Computed properties of RbBaBi (P63/mmc)

This crystal was modelled from RbBaSb (P63/mmc) by replacing Sb by Bi.

How was it computed?
Structure relaxed by HSE06 in the program VASP. Also run on that structure: all-electron PBEsol+SOC (FLEUR). Relaxed separately: r2SCAN (VASP).

Computing times, on virtual CPUs of a shared Intel Xeon server
Method | k-points | One run
HSE06 (VASP) | 4×4×3 | not given
r2SCAN (VASP) | 5×5×3 | not given
PBEsol+SOC (FLEUR) | 5×5×3 | 5.2 min on 2 CPUs
LAK (VASP) | 5×5×3 | not given
HSEsol (VASP) | 3×3×2 | not given
One run is the wall time to compute the 6-atom cell from scratch, at fixed geometry with those k-points, plus any analysis of its bands, orbitals and charges, which differs between methods. Semilocal runs correct the energies, forces and stresses of HSE06 (VASP) and HSEsol (VASP) for a coarse k-mesh, and a single run's time leaves them out.

A review of the runs doubts the band gap from GAM (VASP), as the k-points may have missed a band edge, or a crossing of bands.

Where are the atoms?
The crystal is hexagonal (P63/mmc). Its primitive cell in JSON:
{"lattice_angstrom": [[6.2129, 0.0, 0.0], [-3.1064, 5.3805, 0.0], [0.0, 0.0, 7.6509]], "species": ["Rb", "Rb", "Bi", "Bi", "Ba", "Ba"], "fractional": [[0.0, 0.0, 0.0], [0.0, 0.0, 0.5], [0.3333, 0.6667, 0.75], [0.6667, 0.3333, 0.25], [0.3333, 0.6667, 0.25], [0.6667, 0.3333, 0.75]]}

What does the calculation predict?
Property | HSE06 | r2SCAN | PBEsol+SOC
Band gap (eV) | 0.43 | 0.49 | 0.18
Formation energy (eV/atom) | −0.830 | −0.914 | n/a
Volume per atom (Å³) | 42.63 | 42.48 | n/a
Harmonic-mean electron mass (m_e) | n/a | 0.140 | n/a
Harmonic-mean hole mass (m_e) | n/a | 0.14 | n/a

In HSE06 the valence edge is mainly Bi p; the conduction edge is mainly Bi s and Rb s. GAM in the program VASP disagrees on the formation energy, giving −0.427 eV/atom.

What is known of its stability?
At 0 K, PBEsol in the program VASP finds no imaginary vibration at the zone centre.